Relaxed structures: Pt6MgAl

In Pt6MgAl, every Pt atom was replaced by Cu or Au. Each began in the structure of Pt6MgAl, and the atoms and the lattice relaxed within its symmetry.

Pt6MgAl (Fm-3m), relaxed in WC (GPAW):
{"group": "Fm-3m", "cell": {"a": 7.805}, "sites": [["Al", "4a", 0, 0, 0], ["Mg", "4b", 0, 0, 0.5], ["Pt", "24d", 0, 0.25, 0.25]]}

Pt6MgAl (Fm-3m), relaxed in r2SCAN+D3(BJ)-ATM+SOC (our DFT code):
{"group": "Fm-3m", "cell": {"a": 7.792}, "sites": [["Al", "4b", 0, 0, 0.5], ["Mg", "4a", 0, 0, 0], ["Pt", "24d", 0, 0.25, 0.25]]}

Pt6MgAl (Fm-3m), relaxed in mBEEF (VASP):
{"group": "Fm-3m", "cell": {"a": 7.706}, "sites": [["Al", "4a", 0, 0, 0], ["Mg", "4b", 0, 0, 0.5], ["Pt", "24d", 0, 0.25, 0.25]]}

Pt6MgAl (Fm-3m), relaxed in HISS+SOC (our DFT code):
{"group": "Fm-3m", "cell": {"a": 7.764}, "sites": [["Al", "4b", 0, 0, 0.5], ["Mg", "4a", 0, 0, 0], ["Pt", "24d", 0, 0.25, 0.25]]}

Cu6MgAl (Fm-3m), relaxed in PBEsol (our DFT code):
{"group": "Fm-3m", "cell": {"a": 7.335}, "sites": [["Al", "4b", 0, 0, 0.5], ["Cu", "24d", 0, 0.25, 0.25], ["Mg", "4a", 0, 0, 0]]}

Cu6MgAl (Fm-3m), relaxed in WC (GPAW):
{"group": "Fm-3m", "cell": {"a": 7.366}, "sites": [["Al", "4b", 0, 0, 0.5], ["Cu", "24d", 0, 0.25, 0.25], ["Mg", "4a", 0, 0, 0]]}

Cu6MgAl (Fm-3m), relaxed in r2SCAN+D3(BJ)-ATM+SOC (our DFT code):
{"group": "Fm-3m", "cell": {"a": 7.326}, "sites": [["Al", "4a", 0, 0, 0], ["Cu", "24d", 0, 0.25, 0.25], ["Mg", "4b", 0, 0, 0.5]]}

Cu6MgAl (Fm-3m), relaxed in mBEEF (VASP):
{"group": "Fm-3m", "cell": {"a": 7.335}, "sites": [["Al", "4a", 0, 0, 0], ["Cu", "24d", 0, 0.25, 0.25], ["Mg", "4b", 0, 0, 0.5]]}

Cu6MgAl (Fm-3m), relaxed in HSE06 (our DFT code):
{"group": "Fm-3m", "cell": {"a": 7.454}, "sites": [["Al", "4a", 0, 0, 0], ["Cu", "24d", 0, 0.25, 0.25], ["Mg", "4b", 0, 0, 0.5]]}

Cu6MgAl (Fm-3m), relaxed in HISS+SOC (our DFT code):
{"group": "Fm-3m", "cell": {"a": 7.443}, "sites": [["Al", "4a", 0, 0, 0], ["Cu", "24d", 0, 0.25, 0.25], ["Mg", "4b", 0, 0, 0.5]]}

Au6MgAl (Fm-3m), unstable to distortion according to a learned potential, relaxed in PBEsol (our DFT code):
{"group": "Fm-3m", "cell": {"a": 8.109}, "sites": [["Al", "4a", 0, 0, 0], ["Au", "24d", 0, 0.25, 0.25], ["Mg", "4b", 0, 0, 0.5]]}

Au6MgAl (Fm-3m), unstable to distortion according to a learned potential, relaxed in WC (GPAW):
{"group": "Fm-3m", "cell": {"a": 8.16}, "sites": [["Al", "4b", 0, 0, 0.5], ["Au", "24d", 0, 0.25, 0.25], ["Mg", "4a", 0, 0, 0]]}

Au6MgAl (Fm-3m), unstable to distortion according to a learned potential, relaxed in r2SCAN+D3(BJ)-ATM+SOC (our DFT code):
{"group": "Fm-3m", "cell": {"a": 8.116}, "sites": [["Al", "4b", 0, 0, 0.5], ["Au", "24d", 0, 0.25, 0.25], ["Mg", "4a", 0, 0, 0]]}

Au6MgAl (Fm-3m), unstable to distortion according to a learned potential, relaxed in mBEEF (VASP):
{"group": "Fm-3m", "cell": {"a": 8.063}, "sites": [["Al", "4a", 0, 0, 0], ["Au", "24d", 0, 0.25, 0.25], ["Mg", "4b", 0, 0, 0.5]]}

Au6MgAl (Fm-3m), unstable to distortion according to a learned potential, relaxed in HSE06 (our DFT code):
{"group": "Fm-3m", "cell": {"a": 8.181}, "sites": [["Al", "4a", 0, 0, 0], ["Au", "24d", 0, 0.25, 0.25], ["Mg", "4b", 0, 0, 0.5]]}

Au6MgAl (Fm-3m), unstable to distortion according to a learned potential, relaxed in HISS+SOC (our DFT code):
{"group": "Fm-3m", "cell": {"a": 8.139}, "sites": [["Al", "4b", 0, 0, 0.5], ["Au", "24d", 0, 0.25, 0.25], ["Mg", "4a", 0, 0, 0]]}

Cu6MgAl (Fm-3m), held on the lattice of Pt6MgAl, relaxed in r2SCAN (our DFT code):
{"group": "Fm-3m", "cell": {"a": 7.813}, "sites": [["Al", "4b", 0, 0, 0.5], ["Cu", "24d", 0, 0.25, 0.25], ["Mg", "4a", 0, 0, 0]]}

Cu6MgAl (Fm-3m), held on the lattice of Pt6MgAl, relaxed in PBEsol (our DFT code):
{"group": "Fm-3m", "cell": {"a": 7.78}, "sites": [["Al", "4a", 0, 0, 0], ["Cu", "24d", 0, 0.25, 0.25], ["Mg", "4b", 0, 0, 0.5]]}

Cu6MgAl (Fm-3m), held on the lattice of Pt6MgAl, relaxed in WC (GPAW):
{"group": "Fm-3m", "cell": {"a": 7.805}, "sites": [["Al", "4a", 0, 0, 0], ["Cu", "24d", 0, 0.25, 0.25], ["Mg", "4b", 0, 0, 0.5]]}

Cu6MgAl (Fm-3m), held on the lattice of Pt6MgAl, relaxed in r2SCAN+D3(BJ)-ATM+SOC (our DFT code):
{"group": "Fm-3m", "cell": {"a": 7.792}, "sites": [["Al", "4a", 0, 0, 0], ["Cu", "24d", 0, 0.25, 0.25], ["Mg", "4b", 0, 0, 0.5]]}

Cu6MgAl (Fm-3m), held on the lattice of Pt6MgAl, relaxed in mBEEF (VASP):
{"group": "Fm-3m", "cell": {"a": 7.706}, "sites": [["Al", "4a", 0, 0, 0], ["Cu", "24d", 0, 0.25, 0.25], ["Mg", "4b", 0, 0, 0.5]]}

Cu6MgAl (Fm-3m), held on the lattice of Pt6MgAl, relaxed in HSE06 (our DFT code):
{"group": "Fm-3m", "cell": {"a": 7.794}, "sites": [["Al", "4b", 0, 0, 0.5], ["Cu", "24d", 0, 0.25, 0.25], ["Mg", "4a", 0, 0, 0]]}

Cu6MgAl (Fm-3m), held on the lattice of Pt6MgAl, relaxed in HISS+SOC (our DFT code):
{"group": "Fm-3m", "cell": {"a": 7.764}, "sites": [["Al", "4b", 0, 0, 0.5], ["Cu", "24d", 0, 0.25, 0.25], ["Mg", "4a", 0, 0, 0]]}
